Crystal record: Mg2ZrTiO6 (C2/m)

Mg2ZrTiO6 was derived from Sr2ZrTiO6 (C2/m; itself made from SrZrO3 by substitution) by replacing Sr by Mg.

How was it computed?
HSE06: hybrid DFT (VASP), gave the structure
r2SCAN: meta-GGA DFT (VASP), relaxed for itself
SevenNet-0: machine-learned potential, relaxed for itself

Computing times, on virtual CPUs of a shared Intel Xeon server
Method | k-points | One run
HSE06 (VASP) | 3×3×3 | 6.9 min on 8 CPUs
r2SCAN (VASP) | 6×6×6 | 5.6 min on 1 CPU
SCAN+rVV10 (VASP) | 6×6×6 | 6.4 min on 1 CPU
revPBE0 (VASP) | 3×3×3 | 6 min on 4 CPUs
HSE06+BSE (VASP) | 5×5×5 | 12 min on 16 CPUs
SevenNet-0 | n/a | under 1 s on 1 CPU
One run is the wall time to compute the 10-atom cell from scratch, at fixed geometry with those k-points, plus any analysis of its bands, orbitals and charges, which differs between methods. Semilocal runs correct the energies, forces and stresses of HSE06 (VASP) for a coarse k-mesh, and a single run's time leaves them out. The time of a method with +BSE in its name includes its semilocal bands and screening, but not the run whose gap it borrows.

A machine-learned potential finds that this structure, once disturbed, distorts and gains at least 18 meV per atom. The HSE06 k-mesh is coarse, which can put its gap about 0.05 eV off.

Where are the atoms?
The crystal is monoclinic (C2/m). Its primitive cell in POSCAR format:
Mg2ZrTiO6
1.0
4.6454 -2.7679 0.1112
4.6454 2.7679 0.1112
-3.0344 0 4.1629
O Ti Mg Zr
6 1 2 1
Direct
0.7598 0.7598 0.9192
0.2402 0.2402 0.0808
0.6739 0.1609 0.677
0.8391 0.3261 0.323
0.1609 0.6739 0.677
0.3261 0.8391 0.323
0 0 0
0.752 0.752 0.3005
0.248 0.248 0.6995
0.5 0.5 0.5

What is known of its stability?
At 0 K, PBEsol in the program VASP finds it unstable, with imaginary vibration at the zone centre (down to 124i cm⁻¹).

What does the calculation predict?
Band gap (eV): HSE06 gives 3.91, r2SCAN gives 2.67
Formation energy (eV/atom): HSE06 gives −3.080, r2SCAN gives −3.231, SevenNet-0 gives −2.913
Volume per atom (Å³): HSE06 gives 10.89, r2SCAN gives 10.98, SevenNet-0 gives 11.31
Harmonic-mean hole mass (m_e): r2SCAN gives 1.12
Highest TO phonon at Γ (cm⁻¹): SevenNet-0 gives 762

In HSE06 the gap is direct; the valence edge is mainly O p; the conduction edge is mainly Ti d and Zr d. Excitons were added by the Bethe-Salpeter equation (HSE06+BSE, in VASP), on r2SCAN bands moved rigidly to the gap of HSE06. The equation's k-mesh and limited bands can put its refractive index 5% off, or 10% near the absorption edge. HSE06's gap is often 1 to 3 eV too narrow in a wide-gap crystal, and about 1 eV in a thin film, which puts the excitons too low by as much, and an index up to 15% too high. In HSE06+BSE, the mean refractive index at 589 nm is 2.27.